Relaxed structures: In4Al4PAs7

One point defect at a time was put into In4Al4PAs7: As vacancy (site 5 of 7); In vacancy (site 1 of 4). The perfect cell has 48 atoms. Its lattice was held, and the atoms relaxed.

In4Al4PAs7 (R3m), relaxed in PBEsol:
{"group": "R3m", "cell": {"a": 4.138, "c": 81.127}, "sites": [["Al", "3a", 0, 0, 0.0294], ["Al", "3a", 0, 0, 0.1578], ["Al", "3a", 0, 0, 0.6564], ["Al", "3a", 0, 0, 0.9059], ["As", "3a", 0, 0, 0.1276], ["As", "3a", 0, 0, 0.2484], ["As", "3a", 0, 0, 0.372], ["As", "3a", 0, 0, 0.5003], ["As", "3a", 0, 0, 0.6263], ["As", "3a", 0, 0, 0.75], ["As", "3a", 0, 0, 0.9991], ["In", "3a", 0, 0, 0.2808], ["In", "3a", 0, 0, 0.4045], ["In", "3a", 0, 0, 0.5328], ["In", "3a", 0, 0, 0.7822], ["P", "3a", 0, 0, 0.8768]]}

A neutral As vacancy (site 5 of 7) in In4Al4PAs7 (R3m), 48-atom cell, spin-polarized, relaxed in r2SCAN:
47
Lattice="6.2191 3.5906 0 -6.2191 3.5906 0 -2.073 1.1969 27.1301" pbc="T T T"
As -6.219 3.591 0.047
As -2.072 3.59 0.038
As 2.073 3.591 0.047
Al -4.145 2.395 0.816
Al 0 2.394 0.817
Al -2.073 5.983 0.816
As -4.146 2.395 3.281
As 0 2.394 3.281
As -2.074 5.983 3.281
In -2.073 1.197 4.278
In -4.147 4.788 4.283
In 0 4.788 4.278
As -2.075 1.198 6.941
As -4.149 4.789 6.95
As -0.002 4.788 6.941
Al -2.073 3.591 7.707
Al 2.072 3.596 7.708
Al -0.005 7.18 7.708
P -2.071 3.59 10.087
P 2.071 3.601 10.088
P -0.01 7.178 10.088
In -4.149 2.408 10.977
In 0.007 2.39 10.968
In -2.087 5.98 10.977
As -0.012 2.4 13.641
As -2.08 5.99 13.655
As 2.065 5.988 13.655
Al -4.161 4.796 14.292
Al -2.078 1.204 14.456
Al -0.009 4.788 14.456
As -2.054 1.206 16.875
As 0.001 4.767 16.875
In 2.1 3.178 17.568
In -5.848 3.774 17.568
In -2.426 3.794 17.599
As -6.208 3.592 20.232
As 2.077 3.58 20.232
As -2.078 3.593 20.254
In 0.022 2.381 21.248
In -4.148 2.406 21.252
In -2.084 5.98 21.252
As -0.005 2.397 23.92
As -2.065 5.989 23.923
As 2.073 5.975 23.923
Al -2.072 1.197 24.691
Al -4.145 4.787 24.678
Al 0.001 4.787 24.691

A neutral As vacancy (site 5 of 7) in In4Al4PAs7 (R3m), 48-atom cell, spin-polarized, relaxed in PBEsol:
47
Lattice="6.2069 3.5836 0 -6.2069 3.5836 0 -2.069 1.1945 27.0424" pbc="T T T"
As -6.207 3.583 0.038
As -2.067 3.583 0.027
As 2.069 3.584 0.038
Al -4.136 2.39 0.81
Al 0 2.389 0.811
Al -2.069 5.971 0.81
As -4.137 2.391 3.277
As 0.001 2.389 3.277
As -2.07 5.971 3.277
In -4.138 4.778 4.283
In 0.001 4.778 4.274
In 4.138 4.777 4.274
As -2.071 1.195 6.928
As -4.14 4.779 6.941
As -0.001 4.779 6.928
Al -2.067 3.582 7.698
Al 2.067 3.589 7.699
Al -0.006 7.166 7.699
P -2.06 3.578 10.077
P 2.067 3.598 10.078
P -0.013 7.161 10.078
In -4.14 2.411 10.961
In 0.016 2.38 10.958
In -2.089 5.963 10.961
As -4.141 2.399 13.628
As 0.003 2.387 13.624
As -2.079 5.97 13.628
Al -2.071 1.197 14.405
Al -4.143 4.781 14.375
Al -0.003 4.779 14.405
As -2.066 1.196 16.83
As 0.001 4.775 16.83
In 2.073 3.152 17.48
In -5.831 3.796 17.48
In -2.437 3.796 17.491
As -6.199 3.585 20.134
As -2.071 3.584 20.142
As 2.072 3.576 20.134
In -4.137 2.411 21.156
In 0.026 2.374 21.157
In -2.088 5.96 21.156
As -0.006 2.393 23.82
As -2.06 5.977 23.819
As 2.07 5.963 23.819
Al -2.068 1.194 24.594
Al -4.136 4.777 24.578
Al 0.001 4.778 24.594

A neutral In vacancy (site 1 of 4) in In4Al4PAs7 (R3m), 48-atom cell, spin-polarized, relaxed in r2SCAN:
47
Lattice="6.2191 3.5906 0 -6.2191 3.5906 0 -2.073 1.1969 27.1301" pbc="T T T"
As -2.055 3.58 0.132
As 2.073 3.611 0.132
As -0.017 7.171 0.132
Al -4.146 2.429 0.944
Al 0.031 2.376 0.944
Al -2.104 5.967 0.944
As 0.304 2.218 3.391
As -4.147 2.744 3.39
As -2.376 5.81 3.39
In -2.073 1.197 4.129
In 0 4.787 4.129
As -2.073 1.197 6.814
As 0 4.788 6.814
As -4.146 4.788 6.975
Al -2.039 3.571 7.58
Al 2.073 3.631 7.58
Al -0.035 7.161 7.58
P -6.216 3.593 9.963
P -2.076 3.592 9.963
P 2.073 3.587 9.963
In -4.146 2.393 10.842
In -0.001 2.394 10.843
In -2.073 5.985 10.842
As -0.001 2.394 13.508
As -2.072 5.985 13.507
As 2.073 5.984 13.507
Al -2.073 1.197 14.263
Al -4.146 4.787 14.261
Al 0 4.788 14.263
As -4.145 4.787 16.723
As 0 4.789 16.724
As 4.145 4.787 16.724
In -6.219 3.593 17.731
In -2.071 3.59 17.731
In 2.071 3.589 17.731
As -6.219 3.595 20.36
As -2.069 3.588 20.36
As 2.069 3.588 20.36
In -4.146 2.394 21.378
In 0 2.394 21.399
In -2.073 5.984 21.378
As -4.146 2.394 24.014
As 0 2.394 24.041
As -2.073 5.984 24.014
Al -4.136 4.782 24.804
Al 0 4.798 24.804
Al 4.137 4.782 24.804

A neutral In vacancy (site 1 of 4) in In4Al4PAs7 (R3m), 48-atom cell, spin-polarized, relaxed in PBEsol (doubtful):
47
Lattice="6.2069 3.5836 0 -6.2069 3.5836 0 -2.069 1.1945 27.0424" pbc="T T T"
As -2.049 3.572 0.18
As 2.068 3.608 0.179
As -0.022 7.155 0.179
Al -4.139 2.43 0.993
Al 0.035 2.369 0.994
Al -2.105 5.953 0.993
As 0.366 2.178 3.449
As -4.139 2.81 3.448
As -2.434 5.763 3.448
In -2.069 1.195 4.154
In 0 4.778 4.154
As -4.138 4.778 6.653
As -2.069 1.194 6.815
As 0 4.778 6.815
Al 2.069 3.541 7.502
Al -6.17 3.605 7.502
Al -2.105 3.604 7.502
P -6.198 3.588 9.897
P -2.077 3.588 9.897
P 2.069 3.573 9.897
In -0.002 2.39 10.765
In -2.066 5.974 10.763
In 2.07 5.969 10.763
As -0.002 2.39 13.436
As -2.066 5.974 13.434
As 2.069 5.97 13.434
Al -2.069 1.194 14.195
Al -4.137 4.778 14.189
Al 0 4.778 14.195
As -4.137 4.777 16.662
As 0 4.78 16.668
As 4.136 4.777 16.668
In -6.206 3.587 17.675
In -2.067 3.583 17.674
In 2.067 3.581 17.675
As -6.207 3.59 20.306
As -2.064 3.581 20.305
As 2.064 3.58 20.306
In -4.138 2.389 21.318
In 0 2.389 21.346
In -2.069 5.972 21.318
As -4.139 2.389 23.958
As -0.001 2.389 23.992
As -2.07 5.973 23.958
Al -4.127 4.772 24.753
Al -0.001 4.792 24.753
Al 4.126 4.772 24.753
